Crystal record: Pb4SeSTe2 (P2/m)

This crystal was built from Pb2SeTe (R-3m; itself made from PbSe by substitution) by replacing 50% of the Se by S in an ordered pattern.

How was it computed?
PBEsol: plane-wave DFT (our DFT code), gave the structure
HSEsol: hybrid DFT (our DFT code), at the PBEsol geometry
MACE-MPA-0: machine-learned potential, relaxed for itself
r2SCAN: meta-GGA DFT (our DFT code), at the PBEsol geometry

Computing times, on virtual CPUs of a shared Intel Xeon (Granite Rapids) server
Method | k-points | One run
PBEsol (our DFT code) | 5×8×5 | 3.1 min on 1 CPU
r2SCAN (our DFT code) | 5×8×5 | 3 min on 1 CPU
HSEsol (our DFT code) | 3×4×3 | 3.8 min on 2 CPUs
MACE-MPA-0 | n/a | under 1 s on 1 CPU
One run is the wall time to compute the 8-atom cell from scratch, at fixed geometry with those k-points, plus any analysis of its bands, orbitals and charges, which differs between methods.

Spin-orbit coupling is left out of the properties listed below, though the crystal holds Pb and Te. The formation energy's elemental references include the S8 molecule.

What does the calculation predict?
Property | Method and value
Band gap (eV) | PBEsol gives 0.38, HSEsol gives 0.77, r2SCAN gives 0.73
Formation energy (eV/atom) | PBEsol gives −0.448, MACE-MPA-0 gives −0.484
Volume per atom (Å³) | PBEsol gives 30.07, MACE-MPA-0 gives 32.03
Bulk modulus (GPa) | PBEsol gives 50, MACE-MPA-0 gives 42
Shear modulus (GPa) | PBEsol gives 29, MACE-MPA-0 gives 22
Debye temperature from elasticity (K) | PBEsol gives 198, MACE-MPA-0 gives 174
Highest TO phonon at Γ (cm⁻¹) | MACE-MPA-0 gives 150

In PBEsol the gap is direct; the valence edge is mainly Te p, Pb s and Se p; the conduction edge is mainly Pb p.

What is known of its stability?
The polar vibrations of monochalcogenides of Ge, Sn or Pb are sensitive to the pseudopotential, the basis and, with a narrow gap or none, the k-mesh. Under one functional, two programs can differ on them by tens of cm⁻¹, and even on whether the cell is stable, so a difference between methods needn't come from the functional. At 0 K, local-orbital PBE in the program CP2K finds a vibration that is very soft or unstable.

Where are the atoms?
Monoclinic, P2/m (No. 10), with a = 7.613 Å, b = 4.400 Å, c = 7.620 Å, β = 109.5°
S 1g (1/2, 0, 1/2)
Se 1e (1/2, 1/2, 0)
Te 1a (0, 0, 0), 1f (0, 1/2, 1/2)
Pb 2m (0.730, 0, 0.248), 2n (0.273, 1/2, 0.262)